Computed properties of Mn3Fe3Co2Pd2 (P4mm)

Mn3Fe3Co2Pd2 was modelled from Mn3Fe3Co2Ni2 (P4mm; itself made from Fe3Ni2 by substitution) by replacing Ni by Pd.

Structure relaxed by PBEsol in the program VASP. Relaxed separately: the machine-learned potential PET-OMat-S.

Computing times, on virtual CPUs of a shared Intel Xeon server
Method | k-points | One run
PBEsol (VASP) | 13×13×2 | 3.4 min on 8 CPUs
PET-OMat-S | n/a | under 1 s on 1 CPU
One run is the wall time to compute the 10-atom cell from scratch, at fixed geometry with those k-points, plus any analysis of its bands, orbitals and charges, which differs between methods.

The cell's proportions changed by 31% as it relaxed. The formation energy's elemental references include antiferromagnetic fcc Mn. Bulk Mn3Fe3Co2Pd2 was computed with parallel spins. At its relaxed geometry under PBEsol, one antiparallel start ends about 395 meV per magnetic atom higher, and no other order was tried.

Formation energy (eV/atom): PBEsol gives 0.058, PET-OMat-S gives −0.002
Spin moment per atom (μB): PBEsol gives 1.93
Volume per atom (Å³): PBEsol gives 12.08, PET-OMat-S gives 12.74
Bulk modulus (GPa): PET-OMat-S gives 165

It has no band gap in PBEsol, and the states at the Fermi level are mainly Fe d and Mn d. PBEsol in the program Quantum ESPRESSO has no result, as it failed a test of convergence. GAM in the program VASP has no result, as it relaxes the parent to another structure.

At 0 K, PET-OMat-S finds no imaginary vibration in a supercell of 40 atoms. In PBEsol it is unstable against its elements.

data_Mn3Fe3Co2Pd2
_symmetry_space_group_name_H-M 'P4mm'
_symmetry_Int_Tables_number 99
_cell_length_a 2.799
_cell_length_b 2.799
_cell_length_c 15.428
_cell_angle_alpha 90
_cell_angle_beta 90
_cell_angle_gamma 90
loop_
_atom_site_label
_atom_site_fract_x
_atom_site_fract_y
_atom_site_fract_z
Mn1 0 0 0.5082
Mn2 0 0 0.6946
Mn3 0.5 0.5 0.0069
Fe1 0 0 0.9198
Fe2 0 0 0.0981
Fe3 0 0 0.2803
Co1 0.5 0.5 0.1886
Co2 0.5 0.5 0.6017
Pd1 0.5 0.5 0.3929
Pd2 0.5 0.5 0.8088